Relaxed structures: Hf2ZrSnS8

In Hf2ZrSnS8, every Hf atom was replaced by Ti or Mo. Each began in the structure of Hf2ZrSnS8, and the atoms and the lattice relaxed within its symmetry.

Hf2ZrSnS8 (P2/m), relaxed in r2SCAN+rVV10 (VASP):
{"group": "P2/m", "cell": {"a": 5.911, "b": 7.31, "c": 6.326, "beta": 90.12}, "sites": [["Hf", "2k", 0, 0.2487, 0.5], ["S", "2m", 0.2435, 0, 0.3372], ["S", "2n", 0.2432, 0.5, 0.3348], ["S", "4o", 0.246, 0.2497, 0.8298], ["Sn", "1b", 0, 0.5, 0], ["Zr", "1a", 0, 0, 0]]}

Ti2ZrSnS8 (P2/m), relaxed in rev-vdW-DF2 (VASP):
{"group": "P2/m", "cell": {"a": 5.751, "b": 7.091, "c": 6.163, "beta": 90.4}, "sites": [["S", "2m", 0.2474, 0, 0.3463], ["S", "2n", 0.2435, 0.5, 0.3471], ["S", "4o", 0.2558, 0.2472, 0.8175], ["Sn", "1b", 0, 0.5, 0], ["Ti", "2k", 0, 0.2462, 0.5], ["Zr", "1a", 0, 0, 0]]}

Mo2ZrSnS8 (P2/m), relaxed in rev-vdW-DF2 (VASP):
{"group": "P2/m", "cell": {"a": 5.726, "b": 6.992, "c": 6.048, "beta": 91.54}, "sites": [["Mo", "2k", 0, 0.206, 0.5], ["S", "2m", 0.2789, 0, 0.3403], ["S", "2n", 0.2274, 0.5, 0.3571], ["S", "4o", 0.262, 0.2441, 0.8148], ["Sn", "1b", 0, 0.5, 0], ["Zr", "1a", 0, 0, 0]]}

Ti2ZrSnS8 (P2/m), held on the lattice of Hf2ZrSnS8, relaxed in r2SCAN+rVV10 (VASP):
{"group": "P2/m", "cell": {"a": 5.907, "b": 7.312, "c": 6.325, "beta": 90.12}, "sites": [["S", "2m", 0.2329, 0, 0.3466], ["S", "2n", 0.2284, 0.5, 0.3421], ["S", "4o", 0.2391, 0.2492, 0.8186], ["Sn", "1b", 0, 0.5, 0], ["Ti", "2k", 0, 0.2462, 0.5], ["Zr", "1a", 0, 0, 0]]}

Ti2ZrSnS8 (P2/m), held on the lattice of Hf2ZrSnS8, relaxed in rev-vdW-DF2 (VASP):
{"group": "P2/m", "cell": {"a": 5.86, "b": 7.31, "c": 6.318, "beta": 90.12}, "sites": [["S", "2m", 0.2374, 0, 0.346], ["S", "2n", 0.2319, 0.5, 0.3447], ["S", "4o", 0.2437, 0.2468, 0.8167], ["Sn", "1b", 0, 0.5, 0], ["Ti", "2k", 0, 0.2446, 0.5], ["Zr", "1a", 0, 0, 0]]}
